Relaxed structures: Si3N4

Biaxial strain was applied to Si3N4 in the (0001) plane. Positive strain is tensile. The atoms and the rest of the lattice relaxed, so that the only stress is the imposed one.

Si3N4 (P31c), -0.75% biaxial strain in the (0001) plane, relaxed in PBE (VASP):
{"group": "P31c", "cell": {"a": 7.751, "c": 5.684}, "sites": [["N", "2a", 0, 0, 0.0109], ["N", "2b", "1/3", "2/3", 0.36], ["N", "6c", 0.0026, 0.3182, 0.2648], ["N", "6c", 0.0455, 0.6555, 0.0311], ["Si", "6c", 0.0816, 0.5706, 0.3033], ["Si", "6c", 0.0853, 0.2537, 0.0118]]}

Si3N4 (P31c), -1.5% biaxial strain in the (0001) plane, relaxed in PBE (VASP):
{"group": "P31c", "cell": {"a": 7.692, "c": 5.709}, "sites": [["N", "2a", 0, 0, 0.0108], ["N", "2b", "1/3", "2/3", 0.3609], ["N", "6c", 0.0008, 0.3175, 0.2641], ["N", "6c", 0.0456, 0.6556, 0.0316], ["Si", "6c", 0.0808, 0.5709, 0.3031], ["Si", "6c", 0.0844, 0.254, 0.0119]]}

Si3N4 (P31c), -2.25% biaxial strain in the (0001) plane, relaxed in PBE (VASP):
{"group": "P31c", "cell": {"a": 7.634, "c": 5.736}, "sites": [["N", "2a", 0, 0, 0.0107], ["N", "2b", "1/3", "2/3", 0.3619], ["N", "6c", 0.001, 0.3178, 0.7635], ["N", "6c", 0.0458, 0.6556, 0.032], ["Si", "6c", 0.08, 0.5714, 0.3029], ["Si", "6c", 0.0834, 0.2543, 0.012]]}

Si3N4 (P31c), -2.25% biaxial strain in the (0001) plane, other dimensions held, relaxed in PBE (VASP):
{"group": "P31c", "cell": {"a": 7.634, "c": 5.66}, "sites": [["N", "2a", 0, 0, 0.0093], ["N", "2b", "1/3", "2/3", 0.3653], ["N", "6c", 0.0014, 0.3187, 0.7622], ["N", "6c", 0.0458, 0.6561, 0.0325], ["Si", "6c", 0.0807, 0.5712, 0.3042], ["Si", "6c", 0.084, 0.2541, 0.0109]]}
